Tetragonal Pt2Ni2CuRu3 from first principles

This crystal was modelled from PtNiCu2 (P4mm) by replacing 75% of the Cu by Ru in an ordered pattern.

Structure relaxed by PBEsol in our DFT code. Relaxed separately: the machine-learned potential MACE-MPA-0.

Computing times, on virtual CPUs of a shared AMD EPYC server
Method | k-points | One run
PBEsol (our DFT code) | 9×9×9 | 80 s on 1 CPU
r2SCAN-L (VASP) | 9×9×9 | not given
r2SCAN (our DFT code) | 9×9×9 | 70 s on 1 CPU
MACE-MPA-0 | n/a | under 1 s on 1 CPU
One run is the wall time to compute the 8-atom cell from scratch, at fixed geometry with those k-points, plus any analysis of its bands, orbitals and charges, which differs between methods.

The properties listed below are for a state with no moment on Ni. The density of states is a broadened average over interpolated bands, and can be 20% or more from the value at the Fermi level itself.

data_Pt2Ni2CuRu3
_symmetry_space_group_name_H-M 'I4mm'
_symmetry_Int_Tables_number 107
_cell_length_a 3.764
_cell_length_b 3.764
_cell_length_c 14.528
_cell_angle_alpha 90
_cell_angle_beta 90
_cell_angle_gamma 90
loop_
_atom_site_label
_atom_site_fract_x
_atom_site_fract_y
_atom_site_fract_z
Ni1 0 0.5 0.0018
Ru1 0 0.5 0.2626
Cu1 0 0 0.3868
Ru2 0 0 0.8842
Pt1 0 0 0.1309
Pt2 0 0 0.6258

At 0 K, PBEsol finds no imaginary vibration at the zone centre, though MACE-MPA-0 finds it unstable, with imaginary vibration in a supercell of 32 atoms (down to 26i cm⁻¹). In PBEsol it is unstable against its elements.

Property | Method and value
Formation energy (eV/atom) | PBEsol gives 0.117, MACE-MPA-0 gives 0.103
Volume per atom (Å³) | PBEsol gives 12.87, MACE-MPA-0 gives 13.42
Bulk modulus (GPa) | PBEsol gives 271, MACE-MPA-0 gives 225
Density of states within 0.4 eV of E_F (states/eV per atom) | PBEsol gives 1.43
Shear modulus (GPa) | PBEsol gives 121, MACE-MPA-0 gives 102
Debye temperature from elasticity (K) | PBEsol gives 416, MACE-MPA-0 gives 384

It has no band gap in PBEsol, and the states at the Fermi level are mainly Ru d and Ni d.